Relaxed structures: BaBr2

In BaBr2, every Ba atom was replaced by Ca or Cd. Each began in the structure of BaBr2, and the atoms and the lattice relaxed within its symmetry.

BaBr2 (Fm-3m), relaxed in HSE06 (VASP):
{"group": "Fm-3m", "cell": {"a": 7.724}, "sites": [["Ba", "4a", 0, 0, 0], ["Br", "8c", 0.25, 0.25, 0.25]]}

BaBr2 (Fm-3m), relaxed in PBEsol (Quantum ESPRESSO):
{"group": "Fm-3m", "cell": {"a": 7.612}, "sites": [["Ba", "4a", 0, 0, 0], ["Br", "8c", 0.25, 0.25, 0.25]]}

BaBr2 (Fm-3m), relaxed in MS-B86bl (VASP):
{"group": "Fm-3m", "cell": {"a": 7.851}, "sites": [["Ba", "4a", 0, 0, 0], ["Br", "8c", 0.25, 0.25, 0.25]]}

BaBr2 (Fm-3m), relaxed in LAK (VASP):
{"group": "Fm-3m", "cell": {"a": 7.776}, "sites": [["Ba", "4a", 0, 0, 0], ["Br", "8c", 0.25, 0.25, 0.25]]}

CaBr2 (Fm-3m), unstable to distortion according to a learned potential, relaxed in HSE06 (VASP):
{"group": "Fm-3m", "cell": {"a": 7.146}, "sites": [["Br", "8c", 0.25, 0.25, 0.25], ["Ca", "4a", 0, 0, 0]]}

CaBr2 (Fm-3m), unstable to distortion according to a learned potential, relaxed in MS-B86bl (VASP):
{"group": "Fm-3m", "cell": {"a": 7.256}, "sites": [["Br", "8c", 0.25, 0.25, 0.25], ["Ca", "4a", 0, 0, 0]]}

CaBr2 (Fm-3m), unstable to distortion according to a learned potential, relaxed in LAK (VASP):
{"group": "Fm-3m", "cell": {"a": 7.17}, "sites": [["Br", "8c", 0.25, 0.25, 0.25], ["Ca", "4a", 0, 0, 0]]}

CdBr2 (Fm-3m), unstable to distortion according to a learned potential, relaxed in HSE06 (VASP):
{"group": "Fm-3m", "cell": {"a": 6.95}, "sites": [["Br", "8c", 0.25, 0.25, 0.25], ["Cd", "4a", 0, 0, 0]]}

CdBr2 (Fm-3m), unstable to distortion according to a learned potential, relaxed in PBEsol (Quantum ESPRESSO):
{"group": "Fm-3m", "cell": {"a": 6.868}, "sites": [["Br", "8c", 0.25, 0.25, 0.25], ["Cd", "4a", 0, 0, 0]]}

CdBr2 (Fm-3m), unstable to distortion according to a learned potential, relaxed in r2SCAN (VASP):
{"group": "Fm-3m", "cell": {"a": 6.947}, "sites": [["Br", "8c", 0.25, 0.25, 0.25], ["Cd", "4a", 0, 0, 0]]}

CdBr2 (Fm-3m), unstable to distortion according to a learned potential, relaxed in MS-B86bl (VASP):
{"group": "Fm-3m", "cell": {"a": 7.033}, "sites": [["Br", "8c", 0.25, 0.25, 0.25], ["Cd", "4a", 0, 0, 0]]}

CdBr2 (Fm-3m), unstable to distortion according to a learned potential, relaxed in LAK (VASP):
{"group": "Fm-3m", "cell": {"a": 7.045}, "sites": [["Br", "8c", 0.25, 0.25, 0.25], ["Cd", "4a", 0, 0, 0]]}
